Relaxed structures: PtNiGe2

Biaxial strain was applied to PtNiGe2 in the (001) plane. Positive strain is tensile. Indices refer to the conventional cell of the ordered crystal (Pmc21). The atoms and the rest of the lattice relaxed, so that the only stress is the imposed one.

PtNiGe2 (Pmc21), -2.4% biaxial strain in the (001) plane, relaxed in PBE (VASP):
{"group": "Pmc2_1", "cell": {"a": 3.521, "b": 5.929, "c": 5.754}, "sites": [["Ge", "2a", 0, 0.3158, 0.1837], ["Ge", "2b", 0.5, 0.1448, 0.8117], ["Ni", "2a", 0, 0.0548, 0.5057], ["Pt", "2b", 0.5, 0.4302, 0.4989]]}

PtNiGe2 (Pmc21), -1.2% biaxial strain in the (001) plane, relaxed in PBE (VASP):
{"group": "Pmc2_1", "cell": {"a": 3.564, "b": 6.001, "c": 5.669}, "sites": [["Ge", "2a", 0, 0.3166, 0.1838], ["Ge", "2b", 0.5, 0.1434, 0.8109], ["Ni", "2a", 0, 0.0535, 0.5052], ["Pt", "2b", 0.5, 0.4316, 0.5001]]}

PtNiGe2 (Pmc21), +1.2% biaxial strain in the (001) plane, relaxed in PBE (VASP):
{"group": "Pmc2_1", "cell": {"a": 3.651, "b": 6.147, "c": 5.519}, "sites": [["Ge", "2a", 0, 0.3181, 0.1854], ["Ge", "2b", 0.5, 0.1404, 0.8075], ["Ni", "2a", 0, 0.0493, 0.5044], ["Pt", "2b", 0.5, 0.4349, 0.5027]]}

PtNiGe2 (Pmc21), +2.4% biaxial strain in the (001) plane, relaxed in PBE (VASP):
{"group": "Pmc2_1", "cell": {"a": 3.694, "b": 6.22, "c": 5.458}, "sites": [["Ge", "2a", 0, 0.3188, 0.1872], ["Ge", "2b", 0.5, 0.139, 0.8049], ["Ni", "2a", 0, 0.0464, 0.5041], ["Pt", "2b", 0.5, 0.4368, 0.5038]]}

PtNiGe2 (Pmc21), +2.4% biaxial strain in the (001) plane, other dimensions held, relaxed in PBE (VASP):
{"group": "Pmc2_1", "cell": {"a": 3.694, "b": 6.22, "c": 5.587}, "sites": [["Ge", "2a", 0, 0.3194, 0.1888], ["Ge", "2b", 0.5, 0.1411, 0.8044], ["Ni", "2a", 0, 0.0461, 0.502], ["Pt", "2b", 0.5, 0.4364, 0.5048]]}
